Relaxed structures: HfRhPtZn

One point defect at a time was put into HfRhPtZn: Zn vacancy; Pt-on-Zn antisite; Pt vacancy. The perfect cell has 32 atoms. Its lattice was held, and the atoms relaxed.

A neutral Zn vacancy in HfRhPtZn (I-4m2), 32-atom cell, relaxed in r2SCAN:
{"group": "I-4m2", "cell": {"a": 8.297, "c": 14.45}, "sites": [["Hf", "2c", 0, 0.5, 0.25], ["Hf", "2d", 0, 0.5, 0.75], ["Hf", "4e", 0, 0, 0.2547], ["Hf", "8g", 0.2394, 0.2394, 0], ["Pt", "8i", 0, 0.2472, 0.8714], ["Pt", "8i", 0, 0.252, 0.3791], ["Rh", "8i", 0, 0.2491, 0.1284], ["Rh", "8i", 0, 0.2523, 0.622], ["Zn", "2b", 0, 0, 0.5], ["Zn", "4f", 0, 0.5, 0.5006], ["Zn", "8h", 0.2497, 0.2503, 0.25]]}

A neutral Zn vacancy in HfRhPtZn (I-4m2), 32-atom cell, relaxed in PBEsol:
{"group": "I-4m2", "cell": {"a": 8.228, "c": 14.461}, "sites": [["Hf", "2c", 0, 0.5, 0.25], ["Hf", "2d", 0, 0.5, 0.75], ["Hf", "4e", 0, 0, 0.2543], ["Hf", "8g", 0.2397, 0.2397, 0], ["Pt", "8i", 0, 0.2472, 0.8717], ["Pt", "8i", 0, 0.2518, 0.3789], ["Rh", "8i", 0, 0.2491, 0.1281], ["Rh", "8i", 0, 0.2521, 0.6222], ["Zn", "2b", 0, 0, 0.5], ["Zn", "4f", 0, 0.5, 0.5006], ["Zn", "8h", 0.2497, 0.2503, 0.25]]}

A neutral Pt-on-Zn antisite in HfRhPtZn (I-4m2), 32-atom cell, relaxed in r2SCAN:
{"group": "I-4m2", "cell": {"a": 8.297, "c": 14.45}, "sites": [["Hf", "2c", 0, 0.5, 0.25], ["Hf", "2d", 0, 0.5, 0.75], ["Hf", "4e", 0, 0, 0.2551], ["Hf", "8g", 0.2413, 0.2413, 0], ["Pt", "2a", 0, 0, 0], ["Pt", "8i", 0, 0.251, 0.3784], ["Pt", "8i", 0, 0.2515, 0.8689], ["Rh", "8i", 0, 0.2507, 0.6223], ["Rh", "8i", 0, 0.2516, 0.131], ["Zn", "2b", 0, 0, 0.5], ["Zn", "4f", 0, 0.5, 0.5002], ["Zn", "8h", 0.2496, 0.2504, 0.25]]}

A neutral Pt-on-Zn antisite in HfRhPtZn (I-4m2), 32-atom cell, relaxed in PBEsol:
{"group": "I-4m2", "cell": {"a": 8.228, "c": 14.461}, "sites": [["Hf", "2c", 0, 0.5, 0.25], ["Hf", "2d", 0, 0.5, 0.75], ["Hf", "4e", 0, 0, 0.2546], ["Hf", "8g", 0.2421, 0.2421, 0], ["Pt", "2a", 0, 0, 0], ["Pt", "8i", 0, 0.2509, 0.3779], ["Pt", "8i", 0, 0.2513, 0.8695], ["Rh", "8i", 0, 0.2507, 0.6227], ["Rh", "8i", 0, 0.2514, 0.1305], ["Zn", "2b", 0, 0, 0.5], ["Zn", "4f", 0, 0.5, 0.5002], ["Zn", "8h", 0.2496, 0.2504, 0.25]]}

A neutral Pt vacancy in HfRhPtZn (I-4m2), 32-atom cell, relaxed in r2SCAN:
{"group": "I-4m2", "cell": {"a": 8.297, "c": 14.45}, "sites": [["Hf", "8i", 0, 0.2441, 0.8804], ["Hf", "8i", 0, 0.249, 0.3735], ["Pt", "2b", 0, 0, 0.5], ["Pt", "4f", 0, 0.5, 0.0018], ["Pt", "8h", 0.2484, 0.2516, 0.75], ["Rh", "2c", 0, 0.5, 0.25], ["Rh", "2d", 0, 0.5, 0.75], ["Rh", "4e", 0, 0, 0.2456], ["Rh", "8g", 0.2489, 0.2489, 0.5], ["Zn", "8i", 0, 0.2503, 0.1231], ["Zn", "8i", 0, 0.2527, 0.6262]]}

A neutral Pt vacancy in HfRhPtZn (I-4m2), 32-atom cell, relaxed in PBEsol:
{"group": "I-4m2", "cell": {"a": 8.228, "c": 14.461}, "sites": [["Hf", "8i", 0, 0.2439, 0.8805], ["Hf", "8i", 0, 0.2489, 0.3734], ["Pt", "2b", 0, 0, 0.5], ["Pt", "4f", 0, 0.5, 0.0018], ["Pt", "8h", 0.2482, 0.2518, 0.75], ["Rh", "2c", 0, 0.5, 0.25], ["Rh", "2d", 0, 0.5, 0.75], ["Rh", "4e", 0, 0, 0.2459], ["Rh", "8g", 0.2484, 0.2484, 0.5], ["Zn", "8i", 0, 0.2505, 0.1232], ["Zn", "8i", 0, 0.2528, 0.6261]]}
